Relaxed structures: In2AlSb3

In In2AlSb3, one Sb atom in 18 (next to 3 Al, 1 In and 2 Sb) was replaced by Si or Se. All runs used one cell of 36 atoms, in which the atoms and the lattice relaxed.

Si substituting for Sb (next to 3 Al, 1 In and 2 Sb) in In2AlSb3 (P1), 1 in 18, relaxed in PBEsol:
36
Lattice="-9.7118 2.8368 0.0948 5.2042 2.8218 -8.2836 -4.4961 -5.6494 -8.1888" pbc="T T T"
Sb -8.925 -0.011 -16.348
In -1.532 -2.753 -14.553
In -4.644 0.006 -14.387
Sb -4.409 -2.831 -13.5
Sb -7.6 0.003 -13.532
Sb -1.137 -0.003 -13.503
Al -6.496 -2.821 -11.508
Al -9.577 -0.206 -11.547
Al -3.09 -0.027 -11.504
Al -6.36 2.826 -11.516
Sb 0.589 -0.215 -11.08
Sb -2.608 -2.844 -11.014
Sb -5.849 -0.023 -10.99
Si -9.006 -2.663 -10.863
In 1.434 2.661 -9.283
In -11.221 -2.817 -9.075
In -4.889 -2.83 -8.998
In -1.591 0.002 -8.992
In -4.869 2.836 -9.001
In -8.089 0.027 -8.936
Sb -7.818 -2.901 -8.355
Sb -10.953 -0.016 -8.091
Sb -4.471 0.02 -8.147
Sb -1.293 2.858 -8.144
Sb -7.665 2.832 -7.994
In -3.441 -2.846 -6.166
In -0.229 0.01 -6.164
In -6.663 -0.017 -6.101
In -3.414 2.801 -6.075
Sb -3.149 -0.041 -5.282
Sb -9.596 0.027 -5.246
Sb -6.3 2.896 -5.226
Al -5.156 0.6 -3.431
Al -8.345 2.814 -3.302
Sb -1.36 0.023 -2.781
Sb -7.809 -0.013 -2.729

Se substituting for Sb (next to 3 Al, 1 In and 2 Sb) in In2AlSb3 (P1), 1 in 18, relaxed in PBEsol:
36
Lattice="-9.5282 2.894 -0.0661 4.9568 2.8487 -8.3504 -4.5339 -5.7068 -8.4119" pbc="T T T"
In -1.691 -2.849 -14.599
In -4.896 0.017 -14.585
Sb -7.878 0.002 -14.011
Sb -1.501 0.015 -14.013
Al -3.127 0.008 -11.712
Al -9.426 0.141 -11.698
Al -6.347 2.873 -11.686
Al -6.406 -2.868 -11.641
Sb -2.685 -2.88 -11.388
Sb -5.917 -0.007 -11.38
Sb 0.422 0.062 -11.376
In -11.159 -2.819 -9.362
In -4.846 -2.858 -9.208
In -8.062 -0.019 -9.195
In -1.648 0.017 -9.168
In -4.836 2.888 -9.23
In 1.465 2.845 -9.08
Sb -4.591 0.015 -8.518
Sb -1.459 -2.868 -8.447
Sb -7.766 -2.845 -8.362
Sb 1.736 -0.032 -8.403
Sb -1.479 2.902 -8.437
In -6.63 0.022 -6.282
In -3.439 -2.863 -6.18
In -0.313 0.007 -6.199
In -3.547 2.859 -6.193
Sb -6.539 2.887 -5.723
Sb -9.654 0.038 -5.603
Sb -3.299 0.013 -5.6
Sb -0.2 2.863 -5.511
Al -8.128 2.882 -3.413
Al -4.824 0.173 -3.274
Sb -7.629 0.037 -3.059
Se -4.382 2.818 -3.089
Sb -1.37 -0.007 -2.955
Sb -0.056 -0.001 -0.06
